Relaxed structures: Y5Mo2S12

In Y5Mo2S12, a fraction x of the Mo atoms was replaced by W. Every composition used one cell of 19 atoms with 2 of these sites, and the atoms and the lattice relaxed.

Y5MoWS12 (C2), spin-polarized, relaxed in PBEsol (GPAW):
{"group": "C2", "cell": {"a": 14.725, "b": 6.79, "c": 8.785, "beta": 107.85}, "sites": [["Mo", "2b", 0, 0.7801, 0.5], ["S", "4c", 0.0026, 0.9968, 0.2991], ["S", "4c", 0.0056, 0.4952, 0.6873], ["S", "4c", 0.148, 0.2574, 0.0659], ["S", "4c", 0.1482, 0.7487, 0.0686], ["S", "4c", 0.1674, 0.2535, 0.5866], ["S", "4c", 0.1696, 0.747, 0.5859], ["W", "2b", 0, 0.2083, 0.5], ["Y", "2a", 0, 0.0045, 0], ["Y", "4c", 0.1799, 0.5008, 0.3282], ["Y", "4c", 0.2012, 0.504, 0.856]]}

Y5W2S12 (C2/m), relaxed in PBEsol (GPAW):
{"group": "C2/m", "cell": {"a": 14.738, "b": 6.778, "c": 8.795, "beta": 107.85}, "sites": [["S", "4i", 0.0026, 0, 0.298], ["S", "4i", 0.0055, 0.5, 0.6864], ["S", "8j", 0.1482, 0.2547, 0.0674], ["S", "8j", 0.1682, 0.2524, 0.5862], ["W", "4h", 0, 0.2134, 0.5], ["Y", "2a", 0, 0, 0], ["Y", "4i", 0.1799, 0.5, 0.3282], ["Y", "4i", 0.2014, 0.5, 0.8561]]}
